Computed properties of Sn4HfGe3 (P3m1)

Sn4HfGe3 was modelled from Sn4SiGe3 (P3m1; itself made from Ge by substitution) by replacing Si by Hf.

We optimised the atoms and lattice with plane-wave PBE in GPAW, keeping the symmetry. We then ran the hybrid HSE03 (VASP) and rSCAN (GPAW) on the result. For comparison we relaxed it with the machine-learned potential SevenNet-l3i5.

Computing times, on virtual CPUs of a shared server
Method | k-points | One run
PBE (GPAW) | 10×10×3 | 3 min on 4 CPUs
rSCAN (GPAW) | 10×10×3 | 16 min on 8 CPUs
HSE03 (VASP) | 6×6×2 | not given
SevenNet-l3i5 | n/a | under 1 s on 1 CPU
One run is the wall time to compute the 8-atom cell from scratch, at fixed geometry with those k-points, plus any analysis of its bands, orbitals and charges, which differs between methods.

A machine-learned potential finds that this structure, once disturbed, distorts and gains at least 197 meV per atom.

{"space_group": "P3m1 (No. 156)", "abc_angstrom": [4.414, 4.414, 14.86], "angles": [90, 90, 120], "sites": [["Hf", "1a", 0, 0, 0.6639], ["Ge", "1b", 0.3333, 0.6667, 0.4013], ["Ge", "1a", 0, 0, 0.8448], ["Ge", "1c", 0.6667, 0.3333, 0.1597], ["Sn", "1b", 0.3333, 0.6667, 0.5813], ["Sn", "1b", 0.3333, 0.6667, 0.9063], ["Sn", "1b", 0.3333, 0.6667, 0.1003], ["Sn", "1c", 0.6667, 0.3333, 0.3424]]}

Band gap (eV): PBE gives 0.05, HSE03 gives 0.37, rSCAN gives 0.27
Formation energy (eV/atom): PBE gives 0.239, SevenNet-l3i5 gives 0.188
Volume per atom (Å³): PBE gives 31.34, SevenNet-l3i5 gives 29.93
Bulk modulus (GPa): SevenNet-l3i5 gives 55

The PBE gap is so narrow that the bands may be crossed or inverted. The tight-binding model GFN1-xTB has no result, as it failed a test of convergence.

At 0 K, SevenNet-l3i5 finds it unstable, with imaginary vibration in a supercell of 32 atoms (down to 38i cm⁻¹). In PBE it is unstable against its elements.